Computed properties of Li2HgSiS2Se2 (Aem2)

This crystal was derived from Cu2HgSiS2Se2 (Fmm2) by replacing Cu by Li, then rearranging the Li and Hg atoms into a pattern of space group Aem2.

The geometry is from HSE06 (VASP, 520 eV cutoff) under symmetry constraints. Values from r2SCAN (VASP) and the machine-learned potential PET-OMat-S follow a separate relaxation.

Computing times, on virtual CPUs of a shared Intel Xeon server
Method | k-points | One run
HSE06 (VASP) | 3×3×2 | 7.5 min on 16 CPUs
r2SCAN (VASP) | 4×4×3 | 5.7 min on 2 CPUs
PBE0 (VASP) | 2×2×2 | 3.7 min on 8 CPUs
PET-OMat-S | n/a | under 1 s on 1 CPU
One run is the wall time to compute the 16-atom cell from scratch, at fixed geometry with those k-points, plus any analysis of its bands, orbitals and charges, which differs between methods. Semilocal runs correct the energies, forces and stresses of HSE06 (VASP) for a coarse k-mesh, and a single run's time leaves them out.

Spin-orbit coupling is left out of the properties listed below, though the crystal holds Hg. The formation energy's elemental references include the S8 molecule. The HSE06 k-mesh is coarse, which can put its gap about 0.05 eV off.

Property | HSE06 | r2SCAN | PET-OMat-S
Band gap (eV) | 2.96 | 2.34 | n/a
Formation energy (eV/atom) | −0.884 | −0.914 | −0.785
Volume per atom (Å³) | 22.61 | 22.61 | 23.21
Bulk modulus (GPa) | n/a | n/a | 34

In HSE06 the gap is direct in this ordered cell.

At 0 K, PET-OMat-S finds no imaginary vibration in a supercell of 64 atoms. In HSE06 another ordering, of space group Fmm2, lies 5 meV/atom lower.

The crystal is orthorhombic (Aem2). Its primitive cell in POSCAR format:
Li2HgSiS2Se2
1.0
0 4.1042 -5.3882
0 4.1042 5.3882
8.1789 0 0
Si S Li Hg Se
2 4 4 2 4
Direct
0.2329 0.7671 0.4985
0.7329 0.2671 0.0015
0.116 0.884 0.294
0.6361 0.3639 0.7712
0.1361 0.8639 0.7288
0.616 0.384 0.206
0.7578 0.7422 0.25
0.2578 0.2422 0.25
0.7285 0.2715 0.4732
0.2285 0.7715 0.0268
0.2342 0.2658 0.75
0.7342 0.7658 0.75
0.5814 0.8759 0.483
0.0814 0.3759 0.017
0.1241 0.4186 0.483
0.6241 0.9186 0.017